Relaxed structures: InNbO4

In InNbO4, one In atom in 8 was replaced by Li or Pt. All runs used one cell of 48 atoms, in which the atoms and the lattice relaxed.

Li substituting for In in InNbO4 (P2/c), 1 in 8, spin-polarized, relaxed in HSE06:
{"group": "C2", "cell": {"a": 13.979, "b": 11.663, "c": 9.652, "beta": 132.33}, "sites": [["In", "2a", 0, 0.95, 0], ["In", "2b", 0, 0.4671, 0.5], ["In", "2b", 0, 0.9659, 0.5], ["In", "4c", 0.2482, 0.2905, 0.2484], ["In", "4c", 0.2482, 0.2875, 0.7432], ["Li", "2a", 0, 0.4652, 0], ["Nb", "4c", 0.0051, 0.2183, 0.7542], ["Nb", "4c", 0.0055, 0.711, 0.7529], ["Nb", "4c", 0.2315, 0.5405, 0.466], ["Nb", "4c", 0.2488, 0.5356, 0], ["O", "4c", 0.0747, 0.8139, 0.6933], ["O", "4c", 0.0751, 0.8098, 0.1968], ["O", "4c", 0.0764, 0.3173, 0.6932], ["O", "4c", 0.0794, 0.3069, 0.2036], ["O", "4c", 0.0857, 0.0695, 0.7384], ["O", "4c", 0.0862, 0.5708, 0.2255], ["O", "4c", 0.0879, 0.0685, 0.2301], ["O", "4c", 0.0936, 0.5741, 0.7363], ["O", "4c", 0.1533, 0.1797, 0.0138], ["O", "4c", 0.1561, 0.6776, 0.5113], ["O", "4c", 0.1565, 0.1737, 0.5119], ["O", "4c", 0.1626, 0.6801, 0.0159], ["O", "4c", 0.1731, 0.4388, 0.5488], ["O", "4c", 0.1734, 0.9386, 0.5537], ["O", "4c", 0.1757, 0.9367, 0.0607], ["O", "4c", 0.1818, 0.4364, 0.0577]]}

Li substituting for In in InNbO4 (P2/c), 1 in 8, spin-polarized, relaxed in r2SCAN:
{"group": "C2", "cell": {"a": 14.009, "b": 11.671, "c": 9.668, "beta": 132.42}, "sites": [["In", "2a", 0, 0.9569, 0], ["In", "2b", 0, 0.4654, 0.5], ["In", "2b", 0, 0.9641, 0.5], ["In", "4c", 0.2479, 0.2894, 0.2475], ["In", "4c", 0.2495, 0.2875, 0.7455], ["Li", "2a", 0, 0.4633, 0], ["Nb", "4c", 0.0028, 0.2184, 0.7537], ["Nb", "4c", 0.0037, 0.7118, 0.7525], ["Nb", "4c", 0.234, 0.5395, 0.4699], ["Nb", "4c", 0.2468, 0.5345, 0.9972], ["O", "4c", 0.0744, 0.8125, 0.1953], ["O", "4c", 0.0751, 0.8142, 0.694], ["O", "4c", 0.0769, 0.3169, 0.6944], ["O", "4c", 0.0792, 0.3111, 0.2025], ["O", "4c", 0.0856, 0.069, 0.7376], ["O", "4c", 0.0874, 0.5723, 0.2266], ["O", "4c", 0.0887, 0.0704, 0.2338], ["O", "4c", 0.093, 0.5738, 0.7345], ["O", "4c", 0.1525, 0.1777, 0.0146], ["O", "4c", 0.1565, 0.1743, 0.514], ["O", "4c", 0.1569, 0.6779, 0.5132], ["O", "4c", 0.163, 0.6794, 0.0163], ["O", "4c", 0.1733, 0.9368, 0.5542], ["O", "4c", 0.1734, 0.4374, 0.5498], ["O", "4c", 0.1754, 0.9356, 0.06], ["O", "4c", 0.1798, 0.4349, 0.0562]]}

Li substituting for In in InNbO4 (P2/c), 1 in 8, spin-polarized, relaxed in r2SCAN+rVV10:
{"group": "C2", "cell": {"a": 13.976, "b": 11.623, "c": 9.64, "beta": 132.47}, "sites": [["In", "2a", 0, 0.9583, 0], ["In", "2b", 0, 0.4659, 0.5], ["In", "2b", 0, 0.9648, 0.5], ["In", "4c", 0.248, 0.2889, 0.2478], ["In", "4c", 0.2495, 0.2872, 0.7455], ["Li", "2a", 0, 0.4616, 0], ["Nb", "4c", 0.0027, 0.2187, 0.7538], ["Nb", "4c", 0.004, 0.7123, 0.7531], ["Nb", "4c", 0.2336, 0.5389, 0.4695], ["Nb", "4c", 0.2467, 0.5337, 0.9977], ["O", "4c", 0.0746, 0.8135, 0.1956], ["O", "4c", 0.0756, 0.8151, 0.6946], ["O", "4c", 0.0772, 0.3175, 0.6951], ["O", "4c", 0.0791, 0.3126, 0.2025], ["O", "4c", 0.0866, 0.07, 0.7376], ["O", "4c", 0.087, 0.5727, 0.2252], ["O", "4c", 0.0908, 0.0718, 0.2342], ["O", "4c", 0.0935, 0.5744, 0.7344], ["O", "4c", 0.1517, 0.1762, 0.0157], ["O", "4c", 0.1561, 0.1737, 0.514], ["O", "4c", 0.1566, 0.6774, 0.5132], ["O", "4c", 0.1635, 0.6792, 0.017], ["O", "4c", 0.1726, 0.936, 0.5528], ["O", "4c", 0.1729, 0.4364, 0.5493], ["O", "4c", 0.1749, 0.9346, 0.0587], ["O", "4c", 0.1782, 0.434, 0.0551]]}

Pt substituting for In in InNbO4 (P2/c), 1 in 8, spin-polarized, relaxed in HSE06:
{"group": "C2", "cell": {"a": 13.933, "b": 11.589, "c": 9.654, "beta": 132.57}, "sites": [["In", "2a", 0, 0.9675, 0], ["In", "2b", 0, 0.4663, 0.5], ["In", "2b", 0, 0.9637, 0.5], ["In", "4c", 0.2491, 0.7831, 0.749], ["In", "4c", 0.2491, 0.2867, 0.7493], ["Nb", "4c", 0.0003, 0.7134, 0.7532], ["Nb", "4c", 0.0006, 0.2111, 0.2519], ["Nb", "4c", 0.2468, 0.5365, 0.4934], ["Nb", "4c", 0.2481, 0.5379, 0.0001], ["O", "4c", 0.0742, 0.3147, 0.6951], ["O", "4c", 0.0752, 0.8155, 0.1942], ["O", "4c", 0.0768, 0.8148, 0.6984], ["O", "4c", 0.0769, 0.313, 0.1978], ["O", "4c", 0.0909, 0.5718, 0.2329], ["O", "4c", 0.0946, 0.073, 0.7368], ["O", "4c", 0.0952, 0.5743, 0.7378], ["O", "4c", 0.0953, 0.0731, 0.2395], ["O", "4c", 0.155, 0.6768, 0.5099], ["O", "4c", 0.1564, 0.1765, 0.0123], ["O", "4c", 0.1565, 0.1758, 0.5153], ["O", "4c", 0.1578, 0.6793, 0.0139], ["O", "4c", 0.1647, 0.4409, 0.0507], ["O", "4c", 0.1743, 0.4358, 0.5541], ["O", "4c", 0.175, 0.9345, 0.5559], ["O", "4c", 0.1756, 0.9364, 0.0523], ["Pt", "2a", 0, 0.4527, 0]]}

Pt substituting for In in InNbO4 (P2/c), 1 in 8, spin-polarized, relaxed in PBEsol:
{"group": "C2", "cell": {"a": 13.963, "b": 11.59, "c": 9.652, "beta": 132.61}, "sites": [["In", "2a", 0, 0.9675, 0], ["In", "2b", 0, 0.4666, 0.5], ["In", "2b", 0, 0.9631, 0.5], ["In", "4c", 0.2486, 0.7828, 0.7483], ["In", "4c", 0.2487, 0.2876, 0.7489], ["Nb", "4c", 0.0007, 0.211, 0.2516], ["Nb", "4c", 0.001, 0.7129, 0.7547], ["Nb", "4c", 0.2463, 0.5369, 0.4921], ["Nb", "4c", 0.2486, 0.5378, 0.0011], ["O", "4c", 0.0741, 0.3162, 0.6953], ["O", "4c", 0.0755, 0.8162, 0.1942], ["O", "4c", 0.0766, 0.3148, 0.1964], ["O", "4c", 0.0773, 0.8156, 0.6996], ["O", "4c", 0.0887, 0.5709, 0.2287], ["O", "4c", 0.0936, 0.0739, 0.7353], ["O", "4c", 0.0956, 0.5752, 0.7375], ["O", "4c", 0.0957, 0.074, 0.2393], ["O", "4c", 0.1546, 0.6757, 0.5093], ["O", "4c", 0.1566, 0.1757, 0.0132], ["O", "4c", 0.1575, 0.1754, 0.5165], ["O", "4c", 0.1587, 0.6783, 0.016], ["O", "4c", 0.1639, 0.4406, 0.0503], ["O", "4c", 0.174, 0.4353, 0.5534], ["O", "4c", 0.1748, 0.9351, 0.0514], ["O", "4c", 0.1749, 0.9335, 0.5561], ["Pt", "2a", 0, 0.452, 0]]}

Pt substituting for In in InNbO4 (P2/c), 1 in 8, spin-polarized, relaxed in r2SCAN:
{"group": "C2", "cell": {"a": 13.99, "b": 11.604, "c": 9.679, "beta": 132.63}, "sites": [["In", "2a", 0, 0.9676, 0], ["In", "2b", 0, 0.4665, 0.5], ["In", "2b", 0, 0.9636, 0.5], ["In", "4c", 0.249, 0.783, 0.7489], ["In", "4c", 0.2491, 0.2868, 0.7493], ["Nb", "4c", 0.0005, 0.714, 0.7536], ["Nb", "4c", 0.0006, 0.2116, 0.2522], ["Nb", "4c", 0.2468, 0.5359, 0.4933], ["Nb", "4c", 0.2484, 0.5374, 0.0002], ["O", "4c", 0.0748, 0.3161, 0.6957], ["O", "4c", 0.0757, 0.8167, 0.1946], ["O", "4c", 0.0775, 0.8159, 0.6992], ["O", "4c", 0.0776, 0.314, 0.1984], ["O", "4c", 0.0906, 0.572, 0.2316], ["O", "4c", 0.0944, 0.0734, 0.7358], ["O", "4c", 0.0954, 0.5747, 0.7373], ["O", "4c", 0.0956, 0.0734, 0.2391], ["O", "4c", 0.1547, 0.6763, 0.5102], ["O", "4c", 0.1563, 0.1761, 0.013], ["O", "4c", 0.1567, 0.1755, 0.5162], ["O", "4c", 0.1578, 0.6788, 0.0148], ["O", "4c", 0.1648, 0.4398, 0.0509], ["O", "4c", 0.1737, 0.4348, 0.5534], ["O", "4c", 0.1745, 0.9334, 0.5554], ["O", "4c", 0.1748, 0.9352, 0.0517], ["Pt", "2a", 0, 0.4527, 0]]}

Pt substituting for In in InNbO4 (P2/c), 1 in 8, spin-polarized, relaxed in r2SCAN+rVV10:
{"group": "C2", "cell": {"a": 13.959, "b": 11.561, "c": 9.658, "beta": 132.65}, "sites": [["In", "2a", 0, 0.9681, 0], ["In", "2b", 0, 0.4671, 0.5], ["In", "2b", 0, 0.964, 0.5], ["In", "4c", 0.2488, 0.7824, 0.7488], ["In", "4c", 0.2491, 0.2866, 0.7493], ["Nb", "4c", 0.0006, 0.7144, 0.7538], ["Nb", "4c", 0.0007, 0.2121, 0.2524], ["Nb", "4c", 0.2467, 0.5354, 0.493], ["Nb", "4c", 0.2486, 0.537, 0.0005], ["O", "4c", 0.075, 0.3171, 0.6961], ["O", "4c", 0.076, 0.8174, 0.1949], ["O", "4c", 0.0778, 0.8167, 0.6998], ["O", "4c", 0.078, 0.3147, 0.1989], ["O", "4c", 0.0904, 0.5722, 0.2308], ["O", "4c", 0.0944, 0.074, 0.7354], ["O", "4c", 0.0959, 0.5754, 0.7372], ["O", "4c", 0.0961, 0.074, 0.2392], ["O", "4c", 0.1543, 0.6757, 0.5102], ["O", "4c", 0.1558, 0.1756, 0.013], ["O", "4c", 0.1566, 0.1749, 0.5168], ["O", "4c", 0.1578, 0.6783, 0.0153], ["O", "4c", 0.1648, 0.4392, 0.0509], ["O", "4c", 0.1734, 0.434, 0.5529], ["O", "4c", 0.1742, 0.9325, 0.555], ["O", "4c", 0.1745, 0.9345, 0.0512], ["Pt", "2a", 0, 0.4528, 0]]}
